Relaxed structures: Nb14MoRh

One point defect at a time was put into Nb14MoRh: Nb vacancy (site 1 of 5); Nb vacancy (site 2 of 5). The perfect cell has 32 atoms. Its lattice was held, and the atoms relaxed.

A neutral Nb vacancy (site 1 of 5) in Nb14MoRh (P4/mmm), 32-atom cell, relaxed in r2SCAN:
{"group": "I4/mmm", "cell": {"a": 9.232, "c": 13.111}, "sites": [["Mo", "4e", 0, 0, 0.2505], ["Nb", "2b", 0, 0, 0.5], ["Nb", "4c", 0, 0.5, 0], ["Nb", "8f", 0.25, 0.25, 0.25], ["Nb", "8h", 0.2473, 0.2473, 0.5], ["Nb", "16n", 0, 0.2406, 0.1234], ["Nb", "16n", 0, 0.2523, 0.3717], ["Rh", "4d", 0, 0.5, 0.25]]}

A neutral Nb vacancy (site 1 of 5) in Nb14MoRh (P4/mmm), 32-atom cell, relaxed in PBEsol:
{"group": "I4/mmm", "cell": {"a": 9.156, "c": 12.989}, "sites": [["Mo", "4e", 0, 0, 0.2504], ["Nb", "2b", 0, 0, 0.5], ["Nb", "4c", 0, 0.5, 0], ["Nb", "8f", 0.25, 0.25, 0.25], ["Nb", "8h", 0.2481, 0.2481, 0.5], ["Nb", "16n", 0, 0.2417, 0.1237], ["Nb", "16n", 0, 0.2515, 0.3725], ["Rh", "4d", 0, 0.5, 0.25]]}

A neutral Nb vacancy (site 2 of 5) in Nb14MoRh (P4/mmm), 32-atom cell, relaxed in r2SCAN:
{"group": "I4/mmm", "cell": {"a": 9.232, "c": 13.111}, "sites": [["Mo", "4d", 0, 0.5, 0.25], ["Nb", "2b", 0, 0, 0.5], ["Nb", "4c", 0, 0.5, 0], ["Nb", "8f", 0.25, 0.25, 0.25], ["Nb", "8h", 0.2466, 0.2466, 0.5], ["Nb", "16n", 0, 0.2416, 0.1244], ["Nb", "16n", 0, 0.2561, 0.3722], ["Rh", "4e", 0, 0, 0.2529]]}

A neutral Nb vacancy (site 2 of 5) in Nb14MoRh (P4/mmm), 32-atom cell, relaxed in PBEsol:
{"group": "I4/mmm", "cell": {"a": 9.156, "c": 12.989}, "sites": [["Mo", "4d", 0, 0.5, 0.25], ["Nb", "2b", 0, 0, 0.5], ["Nb", "4c", 0, 0.5, 0], ["Nb", "8f", 0.25, 0.25, 0.25], ["Nb", "8h", 0.2468, 0.2468, 0.5], ["Nb", "16n", 0, 0.2419, 0.1243], ["Nb", "16n", 0, 0.2559, 0.3726], ["Rh", "4e", 0, 0, 0.2535]]}
